Relaxed structures: CsCu4S3

In CsCu4S3, one Cu atom in 16 was replaced by Mn, Co or Ni. All runs used one cell of 32 atoms, in which the atoms and the lattice relaxed.

CsCu4S3 (P4/mmm), relaxed in r2SCAN:
{"group": "P4/mmm", "cell": {"a": 3.948, "c": 9.69}, "sites": [["Cs", "1a", 0, 0, 0], ["Cu", "4i", 0, 0.5, 0.3524], ["S", "1b", 0, 0, 0.5], ["S", "2h", 0.5, 0.5, 0.2313]]}

CsCu4S3 (P4/mmm), relaxed in PBEsol:
{"group": "P4/mmm", "cell": {"a": 3.892, "c": 9.536}, "sites": [["Cs", "1a", 0, 0, 0], ["Cu", "4i", 0, 0.5, 0.3517], ["S", "1b", 0, 0, 0.5], ["S", "2h", 0.5, 0.5, 0.2271]]}

CsCu4S3 (P4/mmm), relaxed in HSEsol:
{"group": "P4/mmm", "cell": {"a": 3.924, "c": 9.522}, "sites": [["Cs", "1a", 0, 0, 0], ["Cu", "4i", 0, 0.5, 0.3516], ["S", "1b", 0, 0, 0.5], ["S", "2h", 0.5, 0.5, 0.2287]]}

CsCu4S3 (P4/mmm), relaxed in HSE06:
{"group": "P4/mmm", "cell": {"a": 3.991, "c": 9.684}, "sites": [["Cs", "1a", 0, 0, 0], ["Cu", "4i", 0, 0.5, 0.3514], ["S", "1b", 0, 0, 0.5], ["S", "2h", 0.5, 0.5, 0.2314]]}

Mn substituting for Cu in CsCu4S3 (P4/mmm), 1 in 16, spin-polarized, relaxed in r2SCAN:
32
Lattice="0 7.8895 0 -7.8936 0 0 3.9468 3.9447 9.7767" pbc="T T T"
S -5.915 5.917 2.214
S -1.978 5.917 2.214
S -5.912 1.972 2.257
S -1.981 1.972 2.257
Cu -5.86 3.977 3.43
Cu -2.033 3.977 3.43
Cu -3.947 5.917 3.409
Cu 0 5.917 3.368
Cu -5.86 7.857 3.43
Cu -2.033 7.857 3.43
Cu -3.947 1.972 3.49
Mn 0 1.972 3.553
S -3.947 3.955 4.894
S 0 3.968 4.879
S -3.947 7.879 4.894
S 0 7.867 4.879
Cu -1.969 3.951 6.347
Cu 1.969 3.951 6.347
Cu -3.947 5.917 6.328
Cu -1.969 7.883 6.347
Cu 1.969 7.883 6.347
Cu -3.947 9.862 6.289
Cu 0 5.917 6.413
Cu 0 9.862 6.433
S -1.982 5.917 7.534
S 1.982 5.917 7.534
S -1.992 9.862 7.519
S 1.992 9.862 7.519
Cs -3.947 3.937 9.738
Cs -3.947 7.898 9.738
Cs 0 3.945 9.759
Cs 0 7.89 9.759

Mn substituting for Cu in CsCu4S3 (P4/mmm), 1 in 16, spin-polarized, relaxed in PBEsol:
32
Lattice="0 7.7756 0 -7.7676 0 0 3.8838 3.8878 9.5951" pbc="T T T"
S -5.827 5.832 2.13
S -1.941 5.832 2.13
S -5.856 1.944 2.213
S -1.912 1.944 2.213
Cu -3.884 5.832 3.338
Cu 0 5.832 3.335
Cu -3.884 1.944 3.391
Cu -5.804 3.921 3.372
Cu -1.964 3.921 3.372
Cu -5.804 7.742 3.372
Cu -1.964 7.742 3.372
Mn 0 1.944 3.498
S -3.884 3.894 4.797
S 0 3.865 4.771
S -3.884 7.769 4.797
S 0 7.798 4.771
Cu -1.951 3.885 6.239
Cu 1.951 3.885 6.239
Cu -3.884 5.832 6.231
Cu 0 5.832 6.224
Cu -1.951 7.778 6.239
Cu 1.951 7.778 6.239
Cu -3.884 9.719 6.202
Cu 0 9.719 6.27
S -1.931 5.832 7.411
S 1.931 5.832 7.411
S -1.949 9.719 7.435
S 1.949 9.719 7.435
Cs -3.884 3.881 9.553
Cs 0 3.887 9.578
Cs -3.884 7.782 9.553
Cs 0 7.776 9.578

Mn substituting for Cu in CsCu4S3 (P4/mmm), 1 in 16, spin-polarized, relaxed in HSEsol:
32
Lattice="0 7.8479 0 -7.858 0 0 3.929 3.9239 9.6291" pbc="T T T"
S -5.874 1.962 2.192
S -1.984 1.962 2.192
S -5.884 5.886 2.159
S -1.974 5.886 2.159
Cu 0 5.886 3.301
Cu -3.929 1.962 3.445
Cu -5.84 3.96 3.375
Cu -2.018 3.96 3.375
Cu -3.929 5.886 3.358
Cu -5.84 7.812 3.375
Cu -2.018 7.812 3.375
Mn 0 1.962 3.467
S -3.929 3.935 4.823
S 0 3.949 4.81
S -3.929 7.836 4.823
S 0 7.823 4.81
Cu -3.929 5.886 6.239
Cu -3.929 9.81 6.202
Cu -1.966 3.934 6.257
Cu 1.966 3.934 6.257
Cu 0 5.886 6.334
Cu -1.966 7.838 6.257
Cu 1.966 7.838 6.257
Cu 0 9.81 6.349
S -1.986 9.81 7.425
S 1.986 9.81 7.425
S -1.977 5.886 7.451
S 1.977 5.886 7.451
Cs -3.929 3.912 9.583
Cs 0 3.922 9.609
Cs -3.929 7.86 9.583
Cs 0 7.85 9.609

Mn substituting for Cu in CsCu4S3 (P4/mmm), 1 in 16, spin-polarized, relaxed in HSE06 (doubtful):
32
Lattice="0 7.9949 0 -7.9973 0 0 3.9986 3.9974 9.7792" pbc="T T T"
S -5.986 1.999 2.249
S -2.011 1.999 2.249
S -5.991 5.996 2.225
S -2.007 5.996 2.225
Cu -5.937 4.033 3.427
Cu -2.06 4.033 3.427
Cu -3.999 5.996 3.394
Cu 0 5.996 3.358
Cu -5.937 7.959 3.427
Cu -2.06 7.959 3.427
Cu -3.999 1.999 3.486
Mn 0 1.999 3.539
S -3.999 4.007 4.892
S 0 4.02 4.883
S -3.999 7.985 4.892
S 0 7.972 4.883
Cu -3.999 5.996 6.33
Cu -3.999 9.994 6.291
Cu -2.001 4.009 6.352
Cu 2.001 4.009 6.352
Cu -2.001 7.983 6.352
Cu 2.001 7.983 6.352
Cu 0 5.996 6.457
Cu 0 9.994 6.482
S -2.015 5.996 7.541
S 2.015 5.996 7.541
S -2.026 9.994 7.508
S 2.026 9.994 7.508
Cs -3.999 3.986 9.727
Cs -3.999 8.006 9.727
Cs 0 3.998 9.762
Cs 0 7.994 9.762

Co substituting for Cu in CsCu4S3 (P4/mmm), 1 in 16, spin-polarized, relaxed in r2SCAN:
32
Lattice="0 7.8841 0 -7.8707 0 0 3.9353 3.9421 9.7517" pbc="T T T"
S -5.909 5.913 2.206
S -1.962 5.913 2.206
S -5.953 1.971 2.289
S -1.917 1.971 2.289
Cu -3.935 1.971 3.43
Cu -5.813 3.98 3.419
Cu -2.057 3.98 3.419
Cu -3.935 5.913 3.387
Cu 0 5.913 3.413
Cu -5.813 7.846 3.419
Cu -2.057 7.846 3.419
Co 0 1.971 3.57
S 0 3.915 4.83
S 0 7.911 4.83
S -3.935 3.951 4.888
S -3.935 7.876 4.888
Cu -1.911 3.942 6.316
Cu 1.911 3.942 6.316
Cu -3.935 5.913 6.293
Cu -1.911 7.884 6.316
Cu 1.911 7.884 6.316
Cu -3.935 9.855 6.265
Cu 0 5.913 6.408
Cu 0 9.855 6.434
S -1.978 5.913 7.5
S 1.978 5.913 7.5
S -1.993 9.855 7.51
S 1.993 9.855 7.51
Cs -3.935 3.943 9.725
Cs 0 3.95 9.748
Cs -3.935 7.884 9.725
Cs 0 7.876 9.748

Co substituting for Cu in CsCu4S3 (P4/mmm), 1 in 16, spin-polarized, relaxed in PBEsol:
32
Lattice="0 7.761 0 -7.7389 0 0 3.8695 3.8805 9.5797" pbc="T T T"
S -5.813 5.821 2.133
S -1.926 5.821 2.133
S -5.88 1.94 2.226
S -1.859 1.94 2.226
Cu -3.869 1.94 3.332
Cu -3.869 5.821 3.337
Cu -5.786 3.906 3.366
Cu -1.953 3.906 3.366
Cu 0 5.821 3.382
Cu -5.786 7.736 3.366
Cu -1.953 7.736 3.366
Co 0 1.94 3.497
S 0 3.819 4.747
S 0 7.823 4.747
S -3.869 3.876 4.788
S -3.869 7.765 4.788
Cu -1.923 3.868 6.222
Cu 1.923 3.868 6.222
Cu -3.869 5.821 6.21
Cu 0 5.821 6.178
Cu -1.923 7.773 6.222
Cu 1.923 7.773 6.222
Cu -3.869 9.701 6.205
Cu 0 9.701 6.26
S -1.919 5.821 7.38
S 1.919 5.821 7.38
S -1.941 9.701 7.441
S 1.941 9.701 7.441
Cs -3.869 3.883 9.553
Cs 0 3.887 9.574
Cs -3.869 7.758 9.553
Cs 0 7.755 9.574

Co substituting for Cu in CsCu4S3 (P4/mmm), 1 in 16, spin-polarized, relaxed in HSEsol (doubtful):
32
Lattice="0 7.8473 0 -7.8392 0 0 3.9196 3.9237 9.6001" pbc="T T T"
S -5.914 1.962 2.218
S -1.925 1.962 2.218
S -5.875 5.885 2.15
S -1.965 5.885 2.15
Cu -3.92 5.885 3.34
Cu 0 5.885 3.317
Cu -3.92 1.962 3.405
Cu -5.802 3.969 3.366
Cu -2.037 3.969 3.366
Cu -5.802 7.802 3.366
Cu -2.037 7.802 3.366
Co 0 1.962 3.476
S -3.92 3.935 4.811
S 0 3.903 4.763
S -3.92 7.835 4.811
S 0 7.868 4.763
Cu -1.932 3.931 6.224
Cu 1.932 3.931 6.224
Cu -3.92 5.885 6.212
Cu -1.932 7.84 6.224
Cu 1.932 7.84 6.224
Cu -3.92 9.809 6.172
Cu 0 5.885 6.323
Cu 0 9.809 6.351
S -1.97 5.885 7.42
S 1.97 5.885 7.42
S -1.988 9.809 7.406
S 1.988 9.809 7.406
Cs -3.92 3.919 9.563
Cs 0 3.931 9.591
Cs 0 7.84 9.591
Cs -3.92 7.852 9.563

Co substituting for Cu in CsCu4S3 (P4/mmm), 1 in 16, spin-polarized, relaxed in HSE06 (doubtful):
32
Lattice="0 7.9886 0 -7.9738 0 0 3.9869 3.9943 9.7656" pbc="T T T"
S -5.976 5.991 2.219
S -1.998 5.991 2.219
S -6.02 1.997 2.272
S -1.953 1.997 2.272
Cu -3.987 1.997 3.442
Cu -5.895 4.038 3.424
Cu -2.079 4.038 3.424
Cu -3.987 5.991 3.385
Cu 0 5.991 3.375
Cu -5.895 7.945 3.424
Cu -2.079 7.945 3.424
Co 0 1.997 3.548
S 0 3.971 4.842
S 0 8.012 4.842
S -3.987 4.002 4.889
S -3.987 7.981 4.889
Cu -1.957 4.005 6.327
Cu 1.957 4.005 6.327
Cu -3.987 5.991 6.296
Cu -1.957 7.978 6.327
Cu 1.957 7.978 6.327
Cu -3.987 9.986 6.28
Cu 0 5.991 6.503
Cu 0 9.986 6.482
S -2.017 5.991 7.529
S 2.017 5.991 7.529
S -2.024 9.986 7.5
S 2.024 9.986 7.5
Cs -3.987 3.989 9.723
Cs -3.987 7.994 9.723
Cs 0 4.001 9.761
Cs 0 7.982 9.761

Ni substituting for Cu in CsCu4S3 (P4/mmm), 1 in 16, spin-polarized, relaxed in r2SCAN:
32
Lattice="0 7.8866 0 -7.8492 0 0 3.9246 3.9433 9.7289" pbc="T T T"
S -5.89 5.915 2.205
S -1.96 5.915 2.205
S -5.963 1.972 2.294
S -1.886 1.972 2.294
Cu -3.925 1.972 3.404
Cu -5.819 3.968 3.408
Cu -2.03 3.968 3.408
Cu -3.925 5.915 3.407
Cu 0 5.915 3.41
Cu -5.819 7.862 3.408
Cu -2.03 7.862 3.408
Ni 0 1.972 3.605
S 0 3.925 4.816
S 0 7.904 4.816
S -3.925 3.946 4.877
S -3.925 7.884 4.877
Cu -1.925 3.936 6.315
Cu 1.925 3.936 6.315
Cu -3.925 5.915 6.296
Cu 0 5.915 6.291
Cu -1.925 7.894 6.315
Cu 1.925 7.894 6.315
Cu -3.925 9.858 6.274
Cu 0 9.858 6.34
S -1.954 5.915 7.471
S 1.954 5.915 7.471
S -1.971 9.858 7.504
S 1.971 9.858 7.504
Cs -3.925 3.945 9.713
Cs 0 3.951 9.722
Cs -3.925 7.885 9.713
Cs 0 7.878 9.722

Ni substituting for Cu in CsCu4S3 (P4/mmm), 1 in 16, spin-polarized, relaxed in PBEsol:
32
Lattice="0 7.7843 0 -7.772 0 0 3.886 3.8922 9.505" pbc="T T T"
Cs -3.886 0.005 -0.001
Cs -3.886 3.887 -0.001
S -5.84 5.838 2.13
S -1.932 5.838 2.13
S -5.889 1.946 2.225
S -1.883 1.946 2.225
Cu -3.886 1.946 3.296
Cu -5.805 3.914 3.348
Cu -1.967 3.914 3.348
Cu -3.886 5.838 3.316
Cu -5.805 7.763 3.348
Cu -1.967 7.763 3.348
Cu 0 5.838 3.375
Ni 0 1.946 3.455
S 0 3.835 4.7
S 0 7.842 4.7
S -3.886 3.889 4.757
S -3.886 7.788 4.757
Cu 0 5.838 6.104
Cu -1.918 3.879 6.163
Cu 1.918 3.879 6.163
Cu -3.886 5.838 6.169
Cu -1.918 7.797 6.163
Cu 1.918 7.797 6.163
Cu -3.886 9.73 6.166
Cu 0 9.73 6.176
S -1.924 5.838 7.312
S 1.924 5.838 7.312
S -1.942 9.73 7.371
S 1.942 9.73 7.371
Cs -3.886 3.898 9.497
Cs -3.886 7.779 9.497

Ni substituting for Cu in CsCu4S3 (P4/mmm), 1 in 16, spin-polarized, relaxed in HSEsol:
32
Lattice="0 7.8616 0 -7.8079 0 0 3.904 3.9308 9.5837" pbc="T T T"
S -5.845 5.896 2.134
S -1.963 5.896 2.134
S -5.934 1.965 2.244
S -1.874 1.965 2.244
Cu -5.779 3.972 3.342
Cu -2.029 3.972 3.342
Cu 0 5.896 3.303
Cu -5.779 7.82 3.342
Cu -2.029 7.82 3.342
Cu -3.904 1.965 3.387
Cu -3.904 5.896 3.363
Ni 0 1.965 3.564
S 0 3.945 4.741
S 0 7.847 4.741
S -3.904 3.938 4.806
S -3.904 7.854 4.806
Cu -1.929 3.929 6.228
Cu 1.929 3.929 6.228
Cu -3.904 5.896 6.204
Cu 0 5.896 6.24
Cu -1.929 7.863 6.228
Cu 1.929 7.863 6.228
Cu -3.904 9.827 6.177
Cu 0 9.827 6.269
S -1.951 5.896 7.398
S 1.951 5.896 7.398
S -1.965 9.827 7.406
S 1.965 9.827 7.406
Cs -3.904 3.931 9.559
Cs 0 3.942 9.571
Cs -3.904 7.862 9.559
Cs 0 7.851 9.571

Ni substituting for Cu in CsCu4S3 (P4/mmm), 1 in 16, spin-polarized, relaxed in HSE06:
32
Lattice="0 7.9954 0 -7.9464 0 0 3.9732 3.9977 9.7447" pbc="T T T"
S -5.948 5.997 2.199
S -1.999 5.997 2.199
S -6.04 1.999 2.301
S -1.907 1.999 2.301
Cu -3.973 1.999 3.435
Cu -5.871 4.04 3.4
Cu -2.076 4.04 3.4
Cu -3.973 5.997 3.406
Cu 0 5.997 3.351
Cu -5.871 7.953 3.4
Cu -2.076 7.953 3.4
Ni 0 1.999 3.633
S 0 4.017 4.819
S 0 7.976 4.819
S -3.973 4.006 4.884
S -3.973 7.988 4.884
Cu -1.958 4.001 6.327
Cu 1.958 4.001 6.327
Cu -3.973 5.997 6.301
Cu -1.958 7.992 6.327
Cu 1.958 7.992 6.327
Cu -3.973 9.994 6.272
Cu 0 5.997 6.389
Cu 0 9.994 6.409
S -1.994 5.997 7.505
S 1.994 5.997 7.505
S -2.006 9.994 7.496
S 2.006 9.994 7.496
Cs -3.973 3.997 9.717
Cs 0 4.006 9.73
Cs -3.973 7.996 9.717
Cs 0 7.987 9.73
